HfZr2SiO8 (Immm)

This crystal was modelled from HfSn2SiO8 (Imm2; itself made from SnO2 by substitution) by replacing Sn by Zr.

r2SCAN: meta-GGA DFT (VASP), gave the structure
HSE06@PBE: hybrid DFT (GPAW), at the r2SCAN geometry
PBEsol: plane-wave DFT (GPAW), relaxed for itself
SevenNet-0+D3(BJ): machine-learned potential, relaxed for itself

Computing times, on virtual CPUs of a shared Intel Xeon server
Method | k-points | One run
r2SCAN (VASP) | 5×5×5 | not given
r2SCAN (GPAW) | 5×5×5 | 14 min on 8 CPUs
PBEsol (GPAW) | 5×5×5 | 4.1 min on 2 CPUs
TASK (GPAW) | 5×5×5 | 3.7 min on 4 CPUs
HSE06@PBE (GPAW) | 3×3×3 | 2.4 min on 4 CPUs
SevenNet-0+D3(BJ) | n/a | under 1 s on 1 CPU
One run is the wall time to compute the 12-atom cell from scratch, at fixed geometry with those k-points, plus any analysis of its bands, orbitals and charges, which differs between methods.

The crystal is orthorhombic, Immm (No. 71), with a = 6.221 Å, b = 6.618 Å, c = 6.657 Å. Its sites are O 8n (0.217, 0.182, 0), 4i (0, 0, 0.286), 4j (0, 1/2, 0.200); Si 2a (0, 0, 0); Zr 4f (0.250, 0, 1/2); Hf 2b (1/2, 0, 0). Hf has 6 O at 2.00 to 2.13 Å; Zr has 6 O at 2.05 to 2.11 Å; Si has 6 O at 1.81 to 1.90 Å.

At 0 K, SevenNet-0+D3(BJ) finds no imaginary vibration at the zone centre.

Band gap (eV): r2SCAN gives 3.06, HSE06@PBE gives 4.39, PBEsol gives 2.50
Formation energy (eV/atom): r2SCAN gives −3.449, PBEsol gives −3.193, SevenNet-0+D3(BJ) gives −3.180
Volume per atom (Å³): r2SCAN gives 11.42, PBEsol gives 11.38, SevenNet-0+D3(BJ) gives 11.62
Bulk modulus (GPa): SevenNet-0+D3(BJ) gives 205
Harmonic-mean electron mass (m_e): r2SCAN gives 0.919, PBEsol gives 0.816
Harmonic-mean hole mass (m_e): r2SCAN gives 1.73, PBEsol gives 1.73

In r2SCAN the gap is direct; the valence edge is mainly O p; the conduction edge is mainly Zr d and Hf d.